Relaxed structures: PdCoSi4

In PdCoSi4 at 10 GPa, every Si atom was replaced by Al or Ge. Each began in the structure of PdCoSi4, and the atoms and the lattice relaxed at 10 GPa within its symmetry.

PdCoSi4 (R-3m), at 10 GPa, relaxed in PBEsol (GPAW):
{"group": "R-3m", "cell": {"a": 3.806, "c": 19.15}, "sites": [["Co", "3a", 0, 0, 0], ["Pd", "3b", 0, 0, 0.5], ["Si", "6c", 0, 0, 0.1163], ["Si", "6c", 0, 0, 0.3698]]}

PdCoSi4 (R-3m), at 10 GPa, relaxed in rVV10 (VASP):
{"group": "R-3m", "cell": {"a": 3.82, "c": 19.753}, "sites": [["Co", "3a", 0, 0, 0], ["Pd", "3b", 0, 0, 0.5], ["Si", "6c", 0, 0, 0.1137], ["Si", "6c", 0, 0, 0.371]]}

PdCoAl4 (R-3m), at 10 GPa, relaxed in r2SCAN (VASP):
{"group": "R-3m", "cell": {"a": 3.969, "c": 19.563}, "sites": [["Al", "6c", 0, 0, 0.118], ["Al", "6c", 0, 0, 0.3685], ["Co", "3a", 0, 0, 0], ["Pd", "3b", 0, 0, 0.5]]}

PdCoAl4 (R-3m), at 10 GPa, relaxed in PBEsol (GPAW):
{"group": "R-3m", "cell": {"a": 3.968, "c": 19.571}, "sites": [["Al", "6c", 0, 0, 0.1183], ["Al", "6c", 0, 0, 0.3689], ["Co", "3a", 0, 0, 0], ["Pd", "3b", 0, 0, 0.5]]}

PdCoAl4 (R-3m), at 10 GPa, relaxed in rVV10 (VASP):
{"group": "R-3m", "cell": {"a": 4.006, "c": 19.791}, "sites": [["Al", "6c", 0, 0, 0.1177], ["Al", "6c", 0, 0, 0.3685], ["Co", "3a", 0, 0, 0], ["Pd", "3b", 0, 0, 0.5]]}

PdCoGe4 (R-3m), at 10 GPa, relaxed in r2SCAN (VASP):
{"group": "R-3m", "cell": {"a": 3.935, "c": 20.375}, "sites": [["Co", "3a", 0, 0, 0], ["Ge", "6c", 0, 0, 0.115], ["Ge", "6c", 0, 0, 0.3715], ["Pd", "3b", 0, 0, 0.5]]}

PdCoGe4 (R-3m), at 10 GPa, relaxed in PBEsol (GPAW):
{"group": "R-3m", "cell": {"a": 3.968, "c": 19.913}, "sites": [["Co", "3a", 0, 0, 0], ["Ge", "6c", 0, 0, 0.1174], ["Ge", "6c", 0, 0, 0.3703], ["Pd", "3b", 0, 0, 0.5]]}

PdCoGe4 (R-3m), at 10 GPa, relaxed in rVV10 (VASP):
{"group": "R-3m", "cell": {"a": 3.96, "c": 21.536}, "sites": [["Co", "3a", 0, 0, 0], ["Ge", "6c", 0, 0, 0.112], ["Ge", "6c", 0, 0, 0.3733], ["Pd", "3b", 0, 0, 0.5]]}
